Orthorhombic Dy2Ni3Ga9 from first principles

The starting structure is that of Ce2Ir3Ga9 (Cmcm), with Ce replaced by Dy, and Ir replaced by Ni.

Method
VASP relaxed the atoms and the lattice in PBE, with PBE PAW potentials (Ni_pv, Ga_d, Dy_3), a 520 eV cutoff, Gaussian smearing of 0.1 eV and 4×4×3 k-points along the computed cell's own vectors. The spins are collinear and spin–orbit coupling is left out, so no moment has an orbital part. An atom's moment is the part within a sphere round it, so the atoms' moments needn't add up to the cell's.

Computing times, on virtual CPUs of a shared Intel Xeon server
Method | k-points | Work | Runs | Total CPU time
PBE (VASP) | 4×4×3 | 1 cell of 28 atoms, relaxed | 4 | 5.9 h
A total includes any relaxation, mostly from another method's geometry, and further runs for band edges, spin states, other properties or references, whose cells and meshes can differ.

The 4f electrons of Dy are frozen in the core, as in Dy³⁺, so no computed moment includes theirs. By Hund's rules the free ion has 10 μB, from spin and orbit together, and a crystal's field can lower that. The PBE formation energy is against the pure elements, each relaxed by the same method, and has no fitted corrections. In a test on known compounds, such values lay typically 0.05 eV per atom from measured enthalpies, and over 0.18 in one case of ten. It doesn't show whether the crystal is stable against other compounds.

Results
Net spin moment of the 28-atom cell, without the 4f electrons of Dy: PBE gives 0.00 μB
Formation energy: PBE gives −0.495 eV/atom
Volume: PBE gives 16.17 Å³ per atom

In PBE the state given has no atom with a moment of 0.1 μB or more, and no gap or one of under 0.1 eV. Its spins started with sizes of 1.5 μB on Ni. The crystal was first relaxed from a start with parallel spins, and two other patterns of signs were then tried at that geometry. Both ended with much the same moments as the first. An order that wasn't tried may lie lower. The relaxation kept the symmetry of the atoms and their starting spins. Any distortions of under 0.02 Å were then averaged out.

Structure
The crystal is orthorhombic (Cmcm). Its 28-atom cell in fractional coordinates:
a, b, c = 7.425, 7.425, 9.461 Å; α, β, γ = 90°, 90°, 60.22°
Ni 0.6694 0.6694 0
Ni 0.3306 0.3306 0
Ni 0.3306 0.3306 0.5
Ni 0.6694 0.6694 0.5
Ni 0 0 0
Ni 0 0 0.5
Ga 0.8773 0.1227 0.25
Ga 0.1227 0.8773 0.75
Ga 0.6663 0.999 0.0696
Ga 0.3337 0.001 0.9304
Ga 0.3337 0.001 0.5696
Ga 0.001 0.3337 0.4304
Ga 0.6663 0.999 0.4304
Ga 0.999 0.6663 0.5696
Ga 0.999 0.6663 0.9304
Ga 0.001 0.3337 0.0696
Ga 0.6665 0.3335 0.5613
Ga 0.3335 0.6665 0.4387
Ga 0.3335 0.6665 0.0613
Ga 0.6665 0.3335 0.9387
Ga 0.4527 0.3341 0.25
Ga 0.5473 0.6659 0.75
Ga 0.6659 0.5473 0.25
Ga 0.3341 0.4527 0.75
Dy 0.3326 0.9953 0.25
Dy 0.6674 0.0047 0.75
Dy 0.0047 0.6674 0.25
Dy 0.9953 0.3326 0.75

Spin moments in μB, without the 4f electrons of Dy, in the same order of atoms:
PBE: 0.00 0.00 0.00 0.00 0.00 0.00 0.00 0.00 0.00 0.00 0.00 0.00 0.00 0.00 0.00 0.00 0.00 0.00 0.00 0.00 0.00 0.00 0.00 0.00 0.00 0.00 0.00 0.00